Crystal record: GaB5N5P (Amm2)

GaB5N5P was derived from AlB5N5P (Amm2; itself made from BN by substitution) by replacing Al by Ga.

How was it computed?
Structure relaxed by PBE+D3(BJ) in the program VASP. Also run on that structure: the hybrid HSE06@PBE (GPAW).

Computing times, on virtual CPUs of a shared server
Method | k-points | One run
PBE+D3(BJ) (VASP) | 11×11×5 | not given
HSE06@PBE (GPAW) | 6×6×3 | 20 min on 4 CPUs
One run is the wall time to compute the 12-atom cell from scratch, at fixed geometry with those k-points, plus any analysis of its bands, orbitals and charges, which differs between methods.

A machine-learned potential finds that this structure, once disturbed, distorts and gains at least 237 meV per atom. The formation energy's elemental references include orthorhombic P. In PBE+D3(BJ), the conduction edge lies off the points of symmetry and was only roughly located, which at times puts the electron mass 10% or more off.

What does the calculation predict?
Property | Method and value
Band gap (eV) | PBE+D3(BJ) gives 0.55, HSE06@PBE gives 1.50
Formation energy (eV/atom) | PBE+D3(BJ) gives −0.617
Volume per atom (Å³) | PBE+D3(BJ) gives 10.60
Harmonic-mean electron mass (m_e) | PBE+D3(BJ) gives 0.479

In PBE+D3(BJ) the gap is indirect; the valence edge is mainly B p and P p; the conduction edge is mainly B p.

Where are the atoms?
Orthorhombic, Amm2 (No. 38), with a = 6.525 Å, b = 2.689 Å, c = 14.494 Å
B 2b (1/2, 0, 0.0136), 2a (0, 0, 0.0163), 2b (1/2, 0, 0.6622), 2a (0, 0, 0.6625), 2a (0, 0, 0.3087)
N 2a (0, 0, 0.5617), 2b (1/2, 0, 0.1132), 2a (0, 0, 0.2092), 2b (1/2, 0, 0.7594), 2b (1/2, 0, 0.4668)
Ga 2b (1/2, 0, 0.3398)
P 2a (0, 0, 0.8867)

Ga has 3 N at 1.78 to 1.84 Å.